Relaxed structures: Ba2Pd4PAs3

In Ba2Pd4PAs3, every As atom was replaced by Si, Ge, Sb or Bi. Each began in the structure of Ba2Pd4PAs3, and the atoms and the lattice relaxed within its symmetry.

Ba2Pd4PSb3 (P4mm), held on the lattice of Ba2Pd4PAs3, relaxed in PBE (VASP):
{"group": "P4mm", "cell": {"a": 4.376, "c": 11.694}, "sites": [["Ba", "1a", 0, 0, 0.5018], ["Ba", "1a", 0, 0, 0.9869], ["P", "1b", 0.5, 0.5, 0.8737], ["Pd", "2c", 0, 0.5, 0.2393], ["Pd", "2c", 0, 0.5, 0.7719], ["Sb", "1b", 0.5, 0.5, 0.1086], ["Sb", "1b", 0.5, 0.5, 0.3713], ["Sb", "1b", 0.5, 0.5, 0.6354]]}
